Relaxed structures: MnP4

In MnP4, one P atom in 32 (site 8 of 8) was replaced by As or Sn. All runs used one cell of 40 atoms, in which the atoms and the lattice relaxed.

As substituting for P (site 8 of 8) in MnP4 (Cc), 1 in 32, relaxed in r2SCAN:
40
Lattice="2.5506 5.261 -0.0015 -7.6686 5.2693 0.014 4.3806 0.0014 10.8544" pbc="T T T"
Mn 0.001 1.061 0.012
Mn -2.56 6.314 0.009
P -3.583 2.668 0.24
P -6.208 4.685 0.245
P -6.135 7.941 0.25
P -1.104 4.679 0.255
P -3.087 6.025 2.141
P 2.025 6.023 2.142
P -0.6 4 2.303
P -3.157 9.267 2.303
Mn 0.955 2.398 2.41
Mn -1.608 7.659 2.411
P -5.148 6.128 2.859
P -0.04 6.121 2.854
P -2.673 4.045 3.117
P 2.441 4.044 3.121
P 0.685 2.59 4.784
P -1.879 7.86 4.787
P -4.481 5.794 4.972
P 0.627 5.793 4.967
Mn -2.901 4.206 5.39
Mn 2.193 4.206 5.431
P -1.37 2.593 5.653
P -1.455 5.848 5.658
P 3.655 5.841 5.663
P -3.941 7.864 5.677
As -3.462 4.512 7.59
P 1.655 4.505 7.563
P 1.578 1.272 7.729
P -0.953 6.525 7.727
Mn 3.126 2.873 7.849
Mn 0.622 8.093 7.839
P -0.4 4.396 8.282
P 4.627 4.426 8.317
P 2.069 6.477 8.555
P -3.013 6.56 8.594
P 2.855 2.669 10.227
P 0.308 7.931 10.221
P 0.255 4.736 10.399
P 5.352 4.744 10.41

As substituting for P (site 8 of 8) in MnP4 (Cc), 1 in 32, relaxed in PBEsol:
40
Lattice="2.5321 5.2272 -0.0033 -7.6121 5.235 0.0216 4.3383 0.0028 10.7401" pbc="T T T"
Mn 0.001 1.066 0.014
Mn -2.542 6.284 0.012
P -3.549 2.655 0.239
P -6.17 4.669 0.247
P -1.102 4.664 0.254
P -6.079 7.893 0.251
P -3.07 5.966 2.125
P 2.005 5.967 2.123
P -0.598 3.94 2.285
P -3.137 9.173 2.287
Mn 0.946 2.365 2.38
Mn -1.601 7.591 2.383
P -5.133 6.072 2.838
P -0.063 6.066 2.829
P -2.669 3.984 3.097
P 2.407 3.984 3.099
P 0.696 2.574 4.712
P -1.849 7.809 4.718
P -4.437 5.735 4.936
P 0.634 5.734 4.927
Mn -2.885 4.167 5.339
Mn 2.172 4.169 5.374
P -1.356 2.574 5.596
P -1.455 5.794 5.6
P 3.617 5.788 5.601
P -3.907 7.81 5.623
As -3.448 4.505 7.523
P 1.633 4.495 7.487
P 1.56 1.3 7.65
P -0.953 6.517 7.653
Mn 3.094 2.872 7.761
Mn 0.61 8.06 7.754
P -0.424 4.385 8.201
P 4.562 4.419 8.237
P 2.035 6.468 8.478
P -3.008 6.557 8.523
P 2.844 2.654 10.099
P 0.317 7.881 10.091
P 0.256 4.729 10.302
P 5.319 4.737 10.312

As substituting for P (site 8 of 8) in MnP4 (Cc), 1 in 32, relaxed in r2SCAN+rVV10:
40
Lattice="2.5457 5.2494 -0.0024 -7.6534 5.2574 0.0173 4.3675 0.0018 10.8235" pbc="T T T"
Mn 0.001 1.061 0.012
Mn -2.556 6.302 0.011
P -3.575 2.663 0.24
P -6.197 4.677 0.247
P -1.102 4.672 0.254
P -6.121 7.925 0.251
P -3.083 6.01 2.137
P 2.019 6.009 2.136
P -0.6 3.987 2.299
P -3.153 9.241 2.3
Mn 0.953 2.391 2.402
Mn -1.606 7.64 2.405
P -0.043 6.107 2.847
P -5.141 6.113 2.854
P -2.669 4.031 3.111
P 2.434 4.031 3.114
P 0.683 2.584 4.768
P -1.876 7.842 4.772
P -4.472 5.777 4.963
P 0.626 5.776 4.956
Mn -2.898 4.194 5.377
Mn 2.186 4.195 5.415
P -1.368 2.586 5.639
P -1.455 5.832 5.643
P 3.645 5.825 5.646
P -3.933 7.845 5.663
P 1.648 4.496 7.542
As -3.459 4.504 7.571
P 1.573 1.273 7.708
P -0.955 6.515 7.708
Mn 3.117 2.868 7.825
Mn 0.618 8.077 7.818
P -0.405 4.387 8.261
P 4.613 4.418 8.294
P 2.062 6.466 8.533
P -3.011 6.55 8.574
P 2.846 2.665 10.195
P 0.304 7.914 10.19
P 0.251 4.73 10.372
P 5.34 4.738 10.381

Sn substituting for P (site 8 of 8) in MnP4 (Cc), 1 in 32, spin-polarized, relaxed in r2SCAN (doubtful):
40
Lattice="2.5539 5.2786 -0.006 -7.7197 5.3068 0.023 4.39 -0.0095 10.9472" pbc="T T T"
Mn 0.008 1.085 0.045
P -3.627 2.683 0.251
P -6.247 4.716 0.254
P -1.129 4.704 0.296
P -6.178 7.999 0.283
P -3.13 6.056 2.146
P 2.021 6.05 2.166
P -0.625 4.021 2.334
P -3.195 9.316 2.316
Mn 0.958 2.409 2.435
Mn -1.645 7.692 2.412
P -0.059 6.15 2.874
P -5.19 6.164 2.894
P -2.709 4.075 3.112
P 2.442 4.062 3.127
P 0.686 2.595 4.817
P -1.891 7.894 4.802
P -4.49 5.804 5.034
P 0.618 5.841 4.989
Mn -2.902 4.221 5.324
Mn 2.199 4.225 5.448
P -1.371 2.611 5.691
P -1.475 5.866 5.678
P 3.674 5.861 5.704
P -3.974 7.911 5.69
P 1.624 4.517 7.593
Sn -3.521 4.525 7.661
P 1.517 1.25 7.816
P -0.945 6.55 7.78
Mn 0.679 8.034 7.899
Mn 3.119 2.864 7.967
P -0.423 4.376 8.34
P 4.511 4.495 8.505
P 2.031 6.473 8.645
P -2.969 6.678 8.739
P 0.271 7.967 10.293
P 2.844 2.667 10.374
P 0.227 4.743 10.474
P 5.343 4.772 10.549
Mn 1.795 6.325 10.954

Sn substituting for P (site 8 of 8) in MnP4 (Cc), 1 in 32, spin-polarized, relaxed in PBEsol:
40
Lattice="2.5346 5.2433 -0.0054 -7.6584 5.2699 0.0432 4.3342 0.0026 10.7878" pbc="T T T"
Mn 0.001 1.089 0.041
Mn -2.57 6.308 0.021
P -3.585 2.673 0.25
P -6.212 4.7 0.264
P -1.125 4.684 0.286
P -6.122 7.952 0.284
P -3.111 5.99 2.132
P 1.998 5.986 2.143
P -0.619 3.954 2.304
P -3.176 9.214 2.308
Mn 0.944 2.373 2.395
Mn -1.638 7.616 2.386
P -5.173 6.103 2.876
P -0.083 6.084 2.85
P -2.703 4.003 3.084
P 2.407 3.995 3.115
P 0.694 2.569 4.731
P -1.873 7.838 4.734
P -4.453 5.744 4.989
P 0.627 5.762 4.953
Mn -2.883 4.173 5.269
Mn 2.171 4.175 5.401
P -1.36 2.585 5.62
P -1.474 5.815 5.616
P 3.628 5.803 5.632
P -3.95 7.843 5.683
P 1.604 4.517 7.52
Sn -3.512 4.533 7.599
P 1.523 1.318 7.697
P -0.961 6.56 7.691
Mn 3.047 2.894 7.812
Mn 0.663 8.017 7.785
P -0.455 4.396 8.235
P 4.429 4.493 8.354
P 2.016 6.478 8.534
P -2.997 6.711 8.622
P 0.278 7.924 10.123
P 2.815 2.667 10.164
P 0.216 4.753 10.347
P 5.288 4.777 10.388

Sn substituting for P (site 8 of 8) in MnP4 (Cc), 1 in 32, spin-polarized, relaxed in r2SCAN+rVV10:
40
Lattice="2.5492 5.2661 -0.0065 -7.7045 5.2937 0.028 4.3754 -0.0075 10.9079" pbc="T T T"
Mn 0.007 1.084 0.044
P -3.618 2.678 0.251
P -6.236 4.708 0.256
P -1.127 4.695 0.294
P -6.164 7.981 0.285
P -3.126 6.038 2.143
P 2.015 6.034 2.159
P -0.624 4.005 2.328
P -3.19 9.288 2.313
Mn 0.955 2.401 2.427
Mn -1.643 7.67 2.405
P -5.183 6.147 2.889
P -0.063 6.132 2.866
P 2.436 4.047 3.12
P -2.706 4.058 3.105
P 0.684 2.588 4.799
P -1.887 7.874 4.785
P -4.481 5.785 5.023
P 0.618 5.82 4.977
Mn -2.898 4.207 5.311
Mn 2.193 4.211 5.434
P -1.369 2.604 5.674
P -1.474 5.849 5.661
P 3.664 5.844 5.684
P -3.966 7.891 5.678
Sn -3.52 4.518 7.641
P 1.615 4.51 7.569
P 1.512 1.259 7.788
P -0.949 6.541 7.757
Mn 3.106 2.865 7.93
Mn 0.673 8.02 7.873
P -0.431 4.371 8.313
P 4.494 4.49 8.472
P 2.024 6.465 8.617
P -2.972 6.673 8.71
P 2.833 2.664 10.329
P 0.267 7.951 10.256
P 0.222 4.739 10.441
P 5.329 4.767 10.512
Mn 1.786 6.315 10.918
